Relaxed structures: HfZrVN3

The amount of Ti in HfZrVN3 was varied, by putting it in place of one Zr atom in cells of 36 and 24 atoms. In each cell the atoms and the lattice relaxed.

HfZrVN3 (P-3m1), relaxed in PBE (VASP):
{"group": "P-3m1", "cell": {"a": 3.163, "c": 15.082}, "sites": [["Hf", "2d", "1/3", "2/3", 0.5899], ["N", "1a", 0, 0, 0], ["N", "1b", 0, 0, 0.5], ["N", "2d", "1/3", "2/3", 0.3294], ["N", "2d", "1/3", "2/3", 0.8225], ["V", "2c", 0, 0, 0.25], ["Zr", "2d", "1/3", "2/3", 0.0913]]}

Ti substituting for Zr in HfZrVN3 (P-3m1), 16.7% Ti, relaxed in PBE (VASP) (doubtful: the cells may differ in a second way, such as a distortion that only some of them made, so their differences needn't come from the stated change):
{"group": "P31m", "cell": {"a": 5.461, "c": 15.044}, "sites": [["Hf", "1a", 0, 0, 0.504], ["Hf", "2b", "1/3", "2/3", 0.5044], ["Hf", "3c", 0, 0.6647, 0.3248], ["N", "1a", 0, 0, 0.2446], ["N", "1a", 0, 0, 0.7375], ["N", "2b", "1/3", "2/3", 0.2421], ["N", "2b", "1/3", "2/3", 0.7389], ["N", "3c", 0, 0.3289, 0.9162], ["N", "3c", 0, 0.3342, 0.4141], ["N", "3c", 0, 0.6614, 0.0903], ["N", "3c", 0, 0.6684, 0.5861], ["Ti", "1a", 0, 0, 0.0063], ["V", "3c", 0, 0.2935, 0.159], ["V", "3c", 0, 0.3378, 0.6661], ["Zr", "2b", "1/3", "2/3", 0.0052], ["Zr", "3c", 0, 0.6687, 0.825]]}
